Relaxed structures: ScInGaN3

In ScInGaN3, every In atom was replaced by Al or Y. Each began in the structure of ScInGaN3, and the atoms and the lattice relaxed within its symmetry.

ScInGaN3 (P3m1), relaxed in PBE (SIESTA):
{"group": "P3m1", "cell": {"a": 3.214, "c": 7.761}, "sites": [["Ga", "1c", "2/3", "1/3", 0.3391], ["In", "1a", 0, 0, 0.0013], ["N", "1a", 0, 0, 0.4952], ["N", "1b", "1/3", "2/3", 0.1872], ["N", "1c", "2/3", "1/3", 0.8199], ["Sc", "1b", "1/3", "2/3", 0.6572]]}

ScAlGaN3 (P3m1), relaxed in PBE (SIESTA):
{"group": "P3m1", "cell": {"a": 3.059, "c": 7.404}, "sites": [["Al", "1a", 0, 0, 0.0035], ["Ga", "1c", "2/3", "1/3", 0.3291], ["N", "1a", 0, 0, 0.4922], ["N", "1b", "1/3", "2/3", 0.1572], ["N", "1c", "2/3", "1/3", 0.8483], ["Sc", "1b", "1/3", "2/3", 0.6697]]}

ScYGaN3 (P3m1), held on the lattice of ScInGaN3, relaxed in PBE (SIESTA):
{"group": "P3m1", "cell": {"a": 3.214, "c": 7.761}, "sites": [["Ga", "1c", "2/3", "1/3", 0.3385], ["N", "1a", 0, 0, 0.4941], ["N", "1b", "1/3", "2/3", 0.1899], ["N", "1c", "2/3", "1/3", 0.8201], ["Sc", "1b", "1/3", "2/3", 0.6516], ["Y", "1a", 0, 0, 0.0057]]}
